Relaxed structures: Ta3Mo2

Films of Ta3Mo2 with (010) faces were cut to different thicknesses. Each has the bulk's composition, and bare surfaces. Indices refer to the conventional cell of the ordered crystal (Fmmm). On the cubic axes of the simpler crystal in which Mo and Ta aren't told apart, (010) is of the type {110}. The in-plane lattice was held at the bulk's, and all atoms relaxed.

The (010) surface of Ta3Mo2 (Fmmm), 4.6 Å film, relaxed in PBEsol (VASP):
10
Lattice="11.3847 0.0002 0 -0.4514 3.1738 0 0 0 15.3034" pbc="T T F"
Ta 2.248 0.32 6.52
Ta 8.685 2.854 6.52
Ta -0.226 1.587 6.556
Mo 6.724 0.956 6.693
Mo 4.209 2.218 6.693
Mo 4.435 0.631 8.61
Mo 6.498 2.543 8.61
Ta 0 0 8.748
Ta 8.911 1.267 8.784
Ta 2.023 1.907 8.784

The (010) surface of Ta3Mo2 (Fmmm), 6.9 Å film, relaxed in PBEsol (VASP):
15
Lattice="11.3847 0.0002 0 -0.4514 3.1738 0 0 0 17.6068" pbc="T T F"
Ta 2.335 0.332 6.512
Ta -0.226 1.587 6.516
Ta 8.599 2.842 6.512
Mo 6.634 0.944 6.639
Mo 4.299 2.23 6.639
Ta 0 0 8.803
Mo 4.496 0.639 8.803
Ta 8.874 1.262 8.803
Ta 2.06 1.912 8.803
Mo 6.438 2.535 8.803
Mo 6.634 0.944 10.968
Mo 4.299 2.23 10.968
Ta 2.335 0.332 11.095
Ta -0.226 1.587 11.091
Ta 8.599 2.842 11.095

The (010) surface of Ta3Mo2 (Fmmm), 9.2 Å film, relaxed in PBEsol (VASP):
20
Lattice="11.3847 0.0002 0 -0.4514 3.1738 0 0 0 19.9102" pbc="T T F"
Ta 2.355 0.335 6.524
Ta -0.226 1.587 6.524
Ta 8.578 2.839 6.524
Mo 6.646 0.945 6.656
Mo 4.287 2.229 6.656
Ta 0 0 8.779
Mo 4.508 0.641 8.816
Ta 8.862 1.26 8.795
Ta 2.071 1.914 8.795
Mo 6.425 2.533 8.816
Ta 2.297 0.327 11.115
Mo 6.651 0.946 11.094
Ta -0.226 1.587 11.131
Mo 4.283 2.228 11.094
Ta 8.636 2.847 11.115
Mo 4.513 0.642 13.254
Mo 6.42 2.532 13.254
Ta 0 0 13.386
Ta 8.804 1.252 13.386
Ta 2.13 1.922 13.386
